Relaxed structures: GeSi8C

Hydrostatic pressure was applied to GeSi8C. The atoms and the lattice relaxed at each pressure.

GeSi8C (R3m), relaxed in SG4 (VASP):
{"group": "R3m", "cell": {"a": 3.697, "c": 45.823}, "sites": [["C", "3a", 0, 0, 0.051], ["Ge", "3a", 0, 0, 0.8996], ["Si", "3a", 0, 0, 0.0926], ["Si", "3a", 0, 0, 0.2528], ["Si", "3a", 0, 0, 0.3037], ["Si", "3a", 0, 0, 0.445], ["Si", "3a", 0, 0, 0.4958], ["Si", "3a", 0, 0, 0.6555], ["Si", "3a", 0, 0, 0.7064], ["Si", "3a", 0, 0, 0.8477]]}

GeSi8C (R3m), at 4 GPa, relaxed in r2SCAN (our DFT code):
{"group": "R3m", "cell": {"a": 3.679, "c": 45.462}, "sites": [["C", "3a", 0, 0, 0.9488], ["Ge", "3a", 0, 0, 0.1003], ["Si", "3a", 0, 0, 0.1521], ["Si", "3a", 0, 0, 0.294], ["Si", "3a", 0, 0, 0.345], ["Si", "3a", 0, 0, 0.5038], ["Si", "3a", 0, 0, 0.5548], ["Si", "3a", 0, 0, 0.6966], ["Si", "3a", 0, 0, 0.7475], ["Si", "3a", 0, 0, 0.907]]}

GeSi8C (R3m), at 4 GPa, relaxed in PBEsol (our DFT code):
{"group": "R3m", "cell": {"a": 3.661, "c": 45.468}, "sites": [["C", "3a", 0, 0, 0.9491], ["Ge", "3a", 0, 0, 0.1005], ["Si", "3a", 0, 0, 0.1522], ["Si", "3a", 0, 0, 0.2936], ["Si", "3a", 0, 0, 0.3445], ["Si", "3a", 0, 0, 0.5041], ["Si", "3a", 0, 0, 0.555], ["Si", "3a", 0, 0, 0.6964], ["Si", "3a", 0, 0, 0.7472], ["Si", "3a", 0, 0, 0.9074]]}

GeSi8C (R3m), at 4 GPa, relaxed in SG4 (VASP):
{"group": "R3m", "cell": {"a": 3.643, "c": 45.414}, "sites": [["C", "3a", 0, 0, 0.0507], ["Ge", "3a", 0, 0, 0.8994], ["Si", "3a", 0, 0, 0.0923], ["Si", "3a", 0, 0, 0.253], ["Si", "3a", 0, 0, 0.3037], ["Si", "3a", 0, 0, 0.445], ["Si", "3a", 0, 0, 0.4956], ["Si", "3a", 0, 0, 0.6558], ["Si", "3a", 0, 0, 0.7066], ["Si", "3a", 0, 0, 0.8478]]}

GeSi8C (R3m), at 4 GPa, relaxed in HSE06 (our DFT code):
{"group": "R3m", "cell": {"a": 3.672, "c": 45.464}, "sites": [["C", "3a", 0, 0, 0.0511], ["Ge", "3a", 0, 0, 0.8997], ["Si", "3a", 0, 0, 0.0929], ["Si", "3a", 0, 0, 0.2526], ["Si", "3a", 0, 0, 0.3035], ["Si", "3a", 0, 0, 0.4451], ["Si", "3a", 0, 0, 0.4961], ["Si", "3a", 0, 0, 0.6552], ["Si", "3a", 0, 0, 0.7061], ["Si", "3a", 0, 0, 0.8478]]}

GeSi8C (R3m), at 8 GPa, relaxed in r2SCAN (our DFT code):
{"group": "R3m", "cell": {"a": 3.635, "c": 45.078}, "sites": [["C", "3a", 0, 0, 0.9491], ["Ge", "3a", 0, 0, 0.1004], ["Si", "3a", 0, 0, 0.152], ["Si", "3a", 0, 0, 0.2939], ["Si", "3a", 0, 0, 0.3448], ["Si", "3a", 0, 0, 0.5039], ["Si", "3a", 0, 0, 0.5547], ["Si", "3a", 0, 0, 0.6966], ["Si", "3a", 0, 0, 0.7474], ["Si", "3a", 0, 0, 0.9072]]}

GeSi8C (R3m), at 8 GPa, relaxed in PBEsol (our DFT code):
{"group": "R3m", "cell": {"a": 3.613, "c": 45.114}, "sites": [["C", "3a", 0, 0, 0.9494], ["Ge", "3a", 0, 0, 0.1006], ["Si", "3a", 0, 0, 0.1521], ["Si", "3a", 0, 0, 0.2934], ["Si", "3a", 0, 0, 0.3442], ["Si", "3a", 0, 0, 0.5043], ["Si", "3a", 0, 0, 0.5549], ["Si", "3a", 0, 0, 0.6963], ["Si", "3a", 0, 0, 0.7469], ["Si", "3a", 0, 0, 0.9077]]}

GeSi8C (R3m), at 8 GPa, relaxed in SG4 (VASP):
{"group": "R3m", "cell": {"a": 3.596, "c": 45.09}, "sites": [["C", "3a", 0, 0, 0.9496], ["Ge", "3a", 0, 0, 0.1008], ["Si", "3a", 0, 0, 0.1521], ["Si", "3a", 0, 0, 0.2932], ["Si", "3a", 0, 0, 0.3439], ["Si", "3a", 0, 0, 0.5046], ["Si", "3a", 0, 0, 0.555], ["Si", "3a", 0, 0, 0.6963], ["Si", "3a", 0, 0, 0.7467], ["Si", "3a", 0, 0, 0.908]]}

GeSi8C (R3m), at 8 GPa, relaxed in HSE06 (our DFT code):
{"group": "R3m", "cell": {"a": 3.63, "c": 45.084}, "sites": [["C", "3a", 0, 0, 0.9491], ["Ge", "3a", 0, 0, 0.1004], ["Si", "3a", 0, 0, 0.1521], ["Si", "3a", 0, 0, 0.2939], ["Si", "3a", 0, 0, 0.3447], ["Si", "3a", 0, 0, 0.5039], ["Si", "3a", 0, 0, 0.5548], ["Si", "3a", 0, 0, 0.6965], ["Si", "3a", 0, 0, 0.7473], ["Si", "3a", 0, 0, 0.9073]]}

GeSi8C (R3m), at 16 GPa, relaxed in r2SCAN (our DFT code):
{"group": "R3m", "cell": {"a": 3.557, "c": 44.485}, "sites": [["C", "3a", 0, 0, 0.0504], ["Ge", "3a", 0, 0, 0.8994], ["Si", "3a", 0, 0, 0.0924], ["Si", "3a", 0, 0, 0.2529], ["Si", "3a", 0, 0, 0.3035], ["Si", "3a", 0, 0, 0.4453], ["Si", "3a", 0, 0, 0.4959], ["Si", "3a", 0, 0, 0.6557], ["Si", "3a", 0, 0, 0.7063], ["Si", "3a", 0, 0, 0.8481]]}

GeSi8C (R3m), at 16 GPa, relaxed in PBEsol (our DFT code):
{"group": "R3m", "cell": {"a": 3.528, "c": 44.624}, "sites": [["C", "3a", 0, 0, 0.9499], ["Ge", "3a", 0, 0, 0.1009], ["Si", "3a", 0, 0, 0.1519], ["Si", "3a", 0, 0, 0.2931], ["Si", "3a", 0, 0, 0.3436], ["Si", "3a", 0, 0, 0.5047], ["Si", "3a", 0, 0, 0.5549], ["Si", "3a", 0, 0, 0.6963], ["Si", "3a", 0, 0, 0.7465], ["Si", "3a", 0, 0, 0.9082]]}

GeSi8C (R3m), at 16 GPa, relaxed in SG4 (VASP):
{"group": "R3m", "cell": {"a": 3.509, "c": 44.7}, "sites": [["C", "3a", 0, 0, 0.0499], ["Ge", "3a", 0, 0, 0.8989], ["Si", "3a", 0, 0, 0.0915], ["Si", "3a", 0, 0, 0.2537], ["Si", "3a", 0, 0, 0.3036], ["Si", "3a", 0, 0, 0.4452], ["Si", "3a", 0, 0, 0.4951], ["Si", "3a", 0, 0, 0.6567], ["Si", "3a", 0, 0, 0.707], ["Si", "3a", 0, 0, 0.8482]]}

GeSi8C (R3m), at 16 GPa, relaxed in HSE06 (our DFT code):
{"group": "R3m", "cell": {"a": 3.555, "c": 44.488}, "sites": [["C", "3a", 0, 0, 0.9495], ["Ge", "3a", 0, 0, 0.1006], ["Si", "3a", 0, 0, 0.152], ["Si", "3a", 0, 0, 0.2937], ["Si", "3a", 0, 0, 0.3443], ["Si", "3a", 0, 0, 0.5041], ["Si", "3a", 0, 0, 0.5547], ["Si", "3a", 0, 0, 0.6965], ["Si", "3a", 0, 0, 0.747], ["Si", "3a", 0, 0, 0.9075]]}

GeSi8C (R3m), at 16 GPa, relaxed in LDA (CP2K):
{"group": "R3m", "cell": {"a": 3.507, "c": 44.177}, "sites": [["C", "3a", 0, 0, 0.9497], ["Ge", "3a", 0, 0, 0.1008], ["Si", "3a", 0, 0, 0.1518], ["Si", "3a", 0, 0, 0.2934], ["Si", "3a", 0, 0, 0.344], ["Si", "3a", 0, 0, 0.5044], ["Si", "3a", 0, 0, 0.5547], ["Si", "3a", 0, 0, 0.6965], ["Si", "3a", 0, 0, 0.7469], ["Si", "3a", 0, 0, 0.9078]]}
